Crystal record: W3MoSe4Te4 (Cm)

The starting structure is that of WSe2 (P6_3/mmc), with 1/4 of the W replaced by Mo and 1/2 of the Se replaced by Te in one ordered arrangement.

Structure relaxed by PBE+D3(BJ) in the program VASP. Relaxed separately: the machine-learned potential PET-OMat-S+D3(BJ).

Computing times, on virtual CPUs of a shared server
Method | k-points | One run
PBE+D3(BJ) (VASP) | 7×4×7 | 3.6 min on 4 CPUs
r2SCAN+rVV10 (VASP) | 7×4×7 | 6.7 min on 8 CPUs
HSE06 (VASP) | 4×2×4 | 9.2 min on 16 CPUs
PET-OMat-S+D3(BJ) | n/a | under 1 s on 1 CPU
One run is the wall time to compute the 12-atom cell from scratch, at fixed geometry with those k-points, plus any analysis of its bands, orbitals and charges, which differs between methods.

The crystal is monoclinic, Cm (No. 8), with a = 27.324 Å, b = 3.388 Å, c = 5.859 Å, β = 102.2°. Its sites are Se 2a (0.5609, 0, 0.895), 2a (0.0594, 0, 0.393), 2a (0.1838, 0, 0.515), 2a (0.9402, 0, 0.607); Mo 2a (0.3786, 0, 0.705); Te 2a (0.3095, 0, 0.975), 2a (0.6917, 0, 0.024), 2a (0.4475, 0, 0.112), 2a (0.8070, 0, 0.479); W 2a (0.1216, 0, 0.783), 2a (0.8783, 0, 0.220), 2a (0.6216, 0, 0.293).

Formation energy (eV/atom): PBE+D3(BJ) gives −0.335, PET-OMat-S+D3(BJ) gives −0.341
Bulk modulus (GPa): PET-OMat-S+D3(BJ) gives 52

At 0 K, PET-OMat-S+D3(BJ) finds no imaginary vibration in a supercell of 24 atoms.